Relaxed structures: TaNb2N3

One point defect at a time was put into TaNb2N3: N vacancy (site 2 of 4); Ta vacancy. The perfect cell has 24 atoms. Its lattice was held, and the atoms relaxed.

A neutral N vacancy (site 2 of 4) in TaNb2N3 (Imm2), 24-atom cell, relaxed in r2SCAN:
23
Lattice="2.9477 0 -5.106 2.9477 0 5.106 -1.4738 -8.6374 -2.553" pbc="T T T"
Nb 1.474 -7.187 -4.256
Nb 1.477 -4.328 -4.258
N 0.003 -5.763 -3.39
N 2.945 -5.769 -3.39
N 2.946 -2.888 -3.418
Ta 0.003 -7.173 -1.707
Ta 2.945 -7.173 -1.708
Nb -0.003 -4.315 -1.702
Nb 2.951 -4.309 -1.705
Nb 2.948 -1.45 -1.703
N 1.475 -5.765 -0.867
N 4.42 -5.75 -0.865
N 1.477 -2.874 -0.837
N 4.419 -2.868 -0.837
N 1.475 0 -0.813
N 4.421 0 -0.813
Ta 1.477 -1.465 0.846
Ta 4.419 -1.464 0.845
Nb 1.474 -7.208 0.86
Nb 1.471 -4.322 0.851
N 2.949 -2.873 1.686
N 2.948 0 1.665
Nb 2.948 -1.429 3.413

A neutral N vacancy (site 2 of 4) in TaNb2N3 (Imm2), 24-atom cell, relaxed in PBEsol:
23
Lattice="2.9318 0 -5.0774 2.9318 0 5.0774 -1.4659 -8.5854 -2.5387" pbc="T T T"
Nb 1.466 -7.146 -4.23
Nb 1.468 -4.302 -4.234
N 0.003 -5.726 -3.374
N 2.929 -5.731 -3.373
N 2.93 -2.864 -3.395
Ta 0.002 -7.133 -1.697
Ta 2.929 -7.133 -1.697
Nb -0.003 -4.29 -1.692
Nb 2.934 -4.284 -1.695
Nb 2.932 -1.44 -1.692
N 1.467 -5.726 -0.86
N 4.396 -5.721 -0.857
N 1.469 -2.859 -0.835
N 4.395 -2.854 -0.834
N 1.466 0 -0.816
N 4.398 0 -0.816
Nb 1.463 -4.295 0.847
Ta 1.468 -1.453 0.842
Ta 4.395 -1.453 0.841
Nb 1.466 -7.164 0.854
N 2.933 -2.86 1.678
N 2.932 0 1.661
Nb 2.932 -1.422 3.393

A neutral Ta vacancy in TaNb2N3 (Imm2), 24-atom cell, relaxed in r2SCAN:
23
Lattice="2.9477 0 -5.106 2.9477 0 5.106 -1.4738 -8.6374 -2.553" pbc="T T T"
N 1.557 -5.739 -5.916
Nb 1.526 -7.201 -4.28
Nb 1.489 -4.304 -4.266
N 2.942 -5.73 -3.494
N 0.003 -8.597 -3.372
N 0.003 -5.804 -3.387
N 2.944 -2.869 -3.419
N 3.029 -0.03 -3.376
Nb 2.946 -4.452 -1.702
Nb 0.001 -4.312 -1.687
Nb 2.962 -1.458 -1.708
Ta -0.002 -7.193 -1.634
N 4.416 -0.035 -0.927
N 1.387 -5.75 -0.813
N 1.483 -2.909 -0.845
N 4.419 -2.873 -0.836
Nb 1.418 -7.201 0.827
Nb 1.46 -4.328 0.839
Ta 4.42 -1.3 0.845
Ta 1.475 -1.444 0.86
N 2.958 -2.834 1.682
N 2.863 -0.02 1.727
Nb 2.935 -1.436 3.397

A neutral Ta vacancy in TaNb2N3 (Imm2), 24-atom cell, relaxed in PBEsol:
23
Lattice="2.9318 0 -5.0774 2.9318 0 5.0774 -1.4659 -8.5854 -2.5387" pbc="T T T"
N 1.549 -5.699 -5.881
Nb 1.512 -7.157 -4.253
Nb 1.48 -4.279 -4.241
N 2.927 -5.693 -3.476
N 0.004 -8.555 -3.359
N 0.004 -5.76 -3.371
N 2.927 -2.855 -3.397
N 3.013 -0.031 -3.352
Nb 2.93 -4.422 -1.692
Nb 0.001 -4.286 -1.678
Nb 2.945 -1.449 -1.698
Ta -0.002 -7.149 -1.633
N 4.392 -0.037 -0.926
N 1.379 -5.71 -0.806
N 1.476 -2.893 -0.842
N 4.395 -2.856 -0.833
Nb 1.416 -7.157 0.825
Nb 1.453 -4.302 0.836
Ta 4.396 -1.296 0.841
Ta 1.467 -1.436 0.855
N 2.943 -2.82 1.674
N 2.847 -0.021 1.722
Nb 2.92 -1.428 3.378
